Relaxed structures: HfSn2S6

Hydrostatic pressure was applied to HfSn2S6. The atoms and the lattice relaxed at each pressure.

HfSn2S6 (C2/m), at 1.5 GPa, relaxed in PBE+D3(BJ) (VASP):
{"group": "C2/m", "cell": {"a": 12.837, "b": 3.619, "c": 8.535, "beta": 102.94}, "sites": [["Hf", "2c", 0, 0, 0.5], ["S", "4i", 0.0222, 0, 0.8063], ["S", "4i", 0.1409, 0.5, 0.5219], ["S", "4i", 0.1906, 0.5, 0.1426], ["Sn", "4i", 0.1657, 0.5, 0.832]]}

HfSn2S6 (C2/m), at 3 GPa, relaxed in PBE+D3(BJ) (VASP):
{"group": "C2/m", "cell": {"a": 12.621, "b": 3.6, "c": 8.429, "beta": 102.17}, "sites": [["Hf", "2c", 0, 0, 0.5], ["S", "4i", 0.0202, 0, 0.8081], ["S", "4i", 0.1427, 0.5, 0.5198], ["S", "4i", 0.1888, 0.5, 0.1445], ["Sn", "4i", 0.1656, 0.5, 0.8318]]}

HfSn2S6 (C2/m), at 4.5 GPa, relaxed in PBE+D3(BJ) (VASP):
{"group": "C2/m", "cell": {"a": 12.459, "b": 3.583, "c": 8.346, "beta": 101.63}, "sites": [["Hf", "2c", 0, 0, 0.5], ["S", "4i", 0.0187, 0, 0.8094], ["S", "4i", 0.1441, 0.5, 0.5181], ["S", "4i", 0.1874, 0.5, 0.1459], ["Sn", "4i", 0.1655, 0.5, 0.8316]]}

HfSn2S6 (C2/m), at 6 GPa, relaxed in PBE+D3(BJ) (VASP):
{"group": "C2/m", "cell": {"a": 12.328, "b": 3.567, "c": 8.277, "beta": 101.25}, "sites": [["Hf", "2c", 0, 0, 0.5], ["S", "4i", 0.0174, 0, 0.8105], ["S", "4i", 0.1452, 0.5, 0.5167], ["S", "4i", 0.1863, 0.5, 0.147], ["Sn", "4i", 0.1655, 0.5, 0.8313]]}
